Relaxed structures: InB3P3As

Biaxial strain was applied to InB3P3As in the (001) plane. Positive strain is tensile. Indices refer to the conventional cell of the ordered crystal (Cm). The atoms and the rest of the lattice relaxed, so that the only stress is the imposed one.

InB3P3As (Cm), -1% biaxial strain in the (001) plane, relaxed in r2SCAN (VASP):
{"group": "Cm", "cell": {"a": 12.864, "b": 3.407, "c": 6.169, "beta": 115.53}, "sites": [["As", "2a", 0.0609, 0.5, 0.8596], ["B", "2a", 0.0004, 0, 0.6517], ["B", "2a", 0.24, 0.5, 0.0614], ["B", "2a", 0.2583, 0, 0.599], ["In", "2a", 0.4952, 0, 0.176], ["P", "2a", 0.0881, 0, 0.4619], ["P", "2a", 0.2906, 0, 0.9583], ["P", "2a", 0.3165, 0.5, 0.4821]]}

InB3P3As (Cm), -1% biaxial strain in the (001) plane, relaxed in PBEsol (VASP):
{"group": "Cm", "cell": {"a": 12.813, "b": 3.385, "c": 6.133, "beta": 115.54}, "sites": [["As", "2a", 0.061, 0.5, 0.8585], ["B", "2a", 0.2407, 0.5, 0.066], ["B", "2a", 0.2594, 0, 0.5997], ["B", "2a", 0.4993, 0.5, 0.6495], ["In", "2a", 0.4943, 0, 0.1748], ["P", "2a", 0.0893, 0, 0.4636], ["P", "2a", 0.2896, 0, 0.9579], ["P", "2a", 0.3163, 0.5, 0.48]]}

InB3P3As (Cm), -0.5% biaxial strain in the (001) plane, relaxed in r2SCAN (VASP):
{"group": "Cm", "cell": {"a": 12.929, "b": 3.424, "c": 6.152, "beta": 115.79}, "sites": [["As", "2a", 0.0612, 0.5, 0.86], ["B", "2a", 0.0009, 0, 0.6518], ["B", "2a", 0.2404, 0.5, 0.0638], ["B", "2a", 0.258, 0, 0.5983], ["In", "2a", 0.4947, 0, 0.1752], ["P", "2a", 0.088, 0, 0.4607], ["P", "2a", 0.2905, 0, 0.9592], ["P", "2a", 0.3162, 0.5, 0.481]]}

InB3P3As (Cm), -0.5% biaxial strain in the (001) plane, relaxed in PBEsol (VASP):
{"group": "Cm", "cell": {"a": 12.878, "b": 3.402, "c": 6.116, "beta": 115.82}, "sites": [["As", "2a", 0.0611, 0.5, 0.8588], ["B", "2a", 0.241, 0.5, 0.0678], ["B", "2a", 0.2591, 0, 0.5989], ["B", "2a", 0.4999, 0.5, 0.6495], ["In", "2a", 0.494, 0, 0.1743], ["P", "2a", 0.0892, 0, 0.4627], ["P", "2a", 0.2895, 0, 0.9588], ["P", "2a", 0.3162, 0.5, 0.4792]]}

InB3P3As (Cm), +0.5% biaxial strain in the (001) plane, relaxed in r2SCAN (VASP):
{"group": "Cm", "cell": {"a": 13.059, "b": 3.459, "c": 6.126, "beta": 116.29}, "sites": [["As", "2a", 0.0619, 0.5, 0.8608], ["B", "2a", 0.002, 0, 0.652], ["B", "2a", 0.241, 0.5, 0.0671], ["B", "2a", 0.2573, 0, 0.5973], ["In", "2a", 0.4941, 0, 0.1738], ["P", "2a", 0.0877, 0, 0.4588], ["P", "2a", 0.2903, 0, 0.9606], ["P", "2a", 0.3158, 0.5, 0.4795]]}

InB3P3As (Cm), +0.5% biaxial strain in the (001) plane, relaxed in PBEsol (VASP):
{"group": "Cm", "cell": {"a": 13.007, "b": 3.436, "c": 6.09, "beta": 116.33}, "sites": [["As", "2a", 0.0617, 0.5, 0.8598], ["B", "2a", 0.0009, 0, 0.65], ["B", "2a", 0.2414, 0.5, 0.07], ["B", "2a", 0.2585, 0, 0.5977], ["In", "2a", 0.4933, 0, 0.1733], ["P", "2a", 0.0889, 0, 0.4607], ["P", "2a", 0.2893, 0, 0.9601], ["P", "2a", 0.316, 0.5, 0.4784]]}

InB3P3As (Cm), +1% biaxial strain in the (001) plane, relaxed in r2SCAN (VASP):
{"group": "Cm", "cell": {"a": 13.124, "b": 3.476, "c": 6.116, "beta": 116.53}, "sites": [["As", "2a", 0.0622, 0.5, 0.8611], ["B", "2a", 0.0025, 0, 0.6522], ["B", "2a", 0.2413, 0.5, 0.0684], ["B", "2a", 0.2569, 0, 0.597], ["In", "2a", 0.4938, 0, 0.1731], ["P", "2a", 0.0875, 0, 0.4579], ["P", "2a", 0.2903, 0, 0.9612], ["P", "2a", 0.3156, 0.5, 0.479]]}

InB3P3As (Cm), +1% biaxial strain in the (001) plane, relaxed in PBEsol (VASP):
{"group": "Cm", "cell": {"a": 13.072, "b": 3.453, "c": 6.079, "beta": 116.57}, "sites": [["As", "2a", 0.0619, 0.5, 0.8601], ["B", "2a", 0.0014, 0, 0.6503], ["B", "2a", 0.2416, 0.5, 0.0709], ["B", "2a", 0.2582, 0, 0.5972], ["In", "2a", 0.493, 0, 0.1728], ["P", "2a", 0.0888, 0, 0.4599], ["P", "2a", 0.2893, 0, 0.9608], ["P", "2a", 0.3159, 0.5, 0.4781]]}

InB3P3As (Cm), +1% biaxial strain in the (001) plane, other dimensions held, relaxed in r2SCAN (VASP):
{"group": "Cm", "cell": {"a": 13.124, "b": 3.476, "c": 6.15, "beta": 116.27}, "sites": [["As", "2a", 0.0621, 0.5, 0.8611], ["B", "2a", 0.0024, 0, 0.6527], ["B", "2a", 0.241, 0.5, 0.0663], ["B", "2a", 0.2568, 0, 0.5972], ["In", "2a", 0.4942, 0, 0.1739], ["P", "2a", 0.0873, 0, 0.4584], ["P", "2a", 0.2906, 0, 0.9606], ["P", "2a", 0.3156, 0.5, 0.4798]]}

InB3P3As (Cm), +1% biaxial strain in the (001) plane, other dimensions held, relaxed in PBEsol (VASP):
{"group": "Cm", "cell": {"a": 13.072, "b": 3.453, "c": 6.115, "beta": 116.3}, "sites": [["As", "2a", 0.0619, 0.5, 0.8601], ["B", "2a", 0.0013, 0, 0.6507], ["B", "2a", 0.2414, 0.5, 0.0692], ["B", "2a", 0.258, 0, 0.5975], ["In", "2a", 0.4935, 0, 0.1733], ["P", "2a", 0.0885, 0, 0.4602], ["P", "2a", 0.2896, 0, 0.9601], ["P", "2a", 0.3159, 0.5, 0.4788]]}
